Relaxed structures: GeSiO4

The amount of In in GeSiO4 was varied, by putting it in place of one Si atom in cells of 36 and 24 atoms. In each cell the atoms and the lattice relaxed.

In substituting for Si in GeSiO4 (P21/c), 16.7% In, relaxed in PBEsol (VASP):
36
Lattice="-2.1349 4.3958 4.7866 -5.1978 -4.3533 0.002 3.1107 -4.3678 4.7409" pbc="T T T"
Ge -2.599 -2.177 0.001
In 0 0 0
O -3.527 -3.499 0.816
O -2.43 -1.317 1.72
O 0.122 -0.967 1.839
Ge -3.587 -4.372 2.425
Si -1.028 -2.163 2.425
Ge -3.666 0.021 2.394
Si -1.067 2.198 2.393
O -4.768 -3.013 3.029
O 0.369 -3.004 3.116
O -2.092 -3.487 3.192
O -2.179 0.92 3.196
O -6.101 -1.368 3.901
O -1.071 -5.721 3.962
O -1.058 -1.293 4.033
O -3.531 -5.148 4.121
O -3.559 -0.76 4.091
Ge -4.67 -2.202 4.721
Si -2.078 -4.381 4.764
Ge 0.448 -2.123 4.808
Si -2.144 0.055 4.765
O -0.663 -3.565 5.438
O -0.691 0.822 5.409
O -3.164 -3.032 5.497
O 1.879 -2.957 5.629
O -3.151 1.395 5.568
O -2.043 -5.246 6.333
O -2.13 -0.838 6.338
O -4.591 -1.321 6.414
O 0.546 -1.312 6.501
Si -3.194 -2.163 7.105
Ge -0.635 0.046 7.105
O -4.344 -3.358 7.691
O -1.792 -3.008 7.81
O -0.695 -0.827 8.714

In substituting for Si in GeSiO4 (P21/c), 25% In, relaxed in PBEsol (VASP):
24
Lattice="3.1251 0.0049 4.8091 -2.1541 4.4279 4.8398 -2.1061 -4.3612 4.7995" pbc="T T T"
In 0 0 0
Si -1.053 -2.181 2.4
Ge 1.563 0.002 2.405
Si -1.077 2.214 2.42
O 1.474 -0.86 4.012
O -1.096 -1.344 4.061
Ge 0.509 -2.178 4.804
Si -2.13 0.033 4.82
Ge 0.486 2.216 4.824
O -0.68 0.828 5.499
O 1.899 1.428 5.704
O -2.083 -0.841 6.412
O 0.674 -1.266 6.49
O 0.564 3.059 6.58
O -2.077 3.447 6.662
Ge -0.568 0.036 7.224
O 0.942 -3.375 7.786
O -1.699 -2.988 7.868
O 0.948 0.913 8.036
O -1.809 1.338 7.958
O -3.034 -1.357 8.744
O -0.455 -0.756 8.95
O -2.609 0.932 10.437
O -0.04 1.416 10.388
